Relaxed structures: HgS

The outermost plane of S on both faces of a (110) film of HgS was replaced by Se or Te. The film has 12 atoms in its cell. They relaxed, at the in-plane lattice that an earlier step gave it.

A (110) film of HgS, about 12 Å thick, relaxed in PBEsol (Quantum ESPRESSO):
12
Lattice="5.8939 0 0 0 4.1676 0 0 0 23.4011" pbc="T T F"
S 1.56 0 6.349
Hg 2.66 2.084 7.108
Hg 0.013 0 8.304
S 4.528 2.084 8.74
S 1.549 0 10.533
Hg 2.95 2.084 10.907
Hg 0.003 0 12.494
S 4.496 2.084 12.868
S 1.581 0 14.661
Hg 2.96 2.084 15.097
Hg 5.607 0 16.293
S 4.507 2.084 17.052

A (110) film of HgS, about 12 Å thick, with Se for the outermost S, relaxed in PBEsol (Quantum ESPRESSO):
12
Lattice="5.8939 0 0 0 4.1676 0 0 0 23.7736" pbc="T T F"
Se 1.507 0 6.352
Hg 2.736 2.084 7.276
Hg 0.034 0 8.485
S 4.532 2.084 8.952
S 1.524 0 10.721
Hg 2.928 2.084 11.085
Hg 5.875 0 12.689
S 4.47 2.084 13.053
S 1.585 0 14.822
Hg 2.981 2.084 15.288
Hg 5.683 0 16.498
Se 4.454 2.084 17.421

A (110) film of HgS, about 12 Å thick, with Te for the outermost S, relaxed in PBEsol (Quantum ESPRESSO):
12
Lattice="5.8939 0 0 0 4.1676 0 0 0 23.7736" pbc="T T F"
Te 1.443 0 6.107
Hg 2.842 2.084 7.238
Hg 0.059 0 8.481
S 4.535 2.084 8.984
S 1.488 0 10.722
Hg 2.894 2.084 11.075
Hg 5.841 0 12.698
S 4.435 2.084 13.052
S 1.588 0 14.79
Hg 3.006 2.084 15.293
Hg 5.789 0 16.536
Te 4.39 2.084 17.667
